Relaxed structures: MnFeIn4O8

Biaxial strain was applied to MnFeIn4O8 in the (001) plane. Positive strain is tensile. The atoms and the rest of the lattice relaxed, so that the only stress is the imposed one.

MnFeIn4O8 (F-43m), -1% biaxial strain in the (001) plane, spin-polarized, not the ground state, relaxed in PBEsol (VASP):
{"group": "I-4m2", "cell": {"a": 6.293, "c": 9.097}, "sites": [["Fe", "2b", 0, 0, 0.5], ["In", "8i", 0, 0.2497, 0.1247], ["Mn", "2d", 0, 0.5, 0.75], ["O", "8i", 0, 0.2383, 0.8842], ["O", "8i", 0, 0.257, 0.3681]]}

MnFeIn4O8 (F-43m), +1% biaxial strain in the (001) plane, spin-polarized, not the ground state, relaxed in PBEsol (VASP):
{"group": "I-4m2", "cell": {"a": 6.42, "c": 8.88}, "sites": [["Fe", "2b", 0, 0, 0.5], ["In", "8i", 0, 0.2495, 0.1249], ["Mn", "2d", 0, 0.5, 0.75], ["O", "8i", 0, 0.2333, 0.88], ["O", "8i", 0, 0.2619, 0.3724]]}

MnFeIn4O8 (F-43m), +2% biaxial strain in the (001) plane, spin-polarized, not the ground state, relaxed in PBEsol (VASP):
{"group": "I-4m2", "cell": {"a": 6.484, "c": 8.768}, "sites": [["Fe", "2b", 0, 0, 0.5], ["In", "8i", 0, 0.2493, 0.125], ["Mn", "2d", 0, 0.5, 0.75], ["O", "8i", 0, 0.2309, 0.8778], ["O", "8i", 0, 0.2644, 0.3747]]}

MnFeIn4O8 (F-43m), +2% biaxial strain in the (001) plane, other dimensions held, spin-polarized, not the ground state, relaxed in PBEsol (VASP):
{"group": "I-4m2", "cell": {"a": 6.484, "c": 8.99}, "sites": [["Fe", "2b", 0, 0, 0.5], ["In", "8i", 0, 0.2493, 0.1248], ["Mn", "2d", 0, 0.5, 0.75], ["O", "8i", 0, 0.2327, 0.881], ["O", "8i", 0, 0.2623, 0.3714]]}
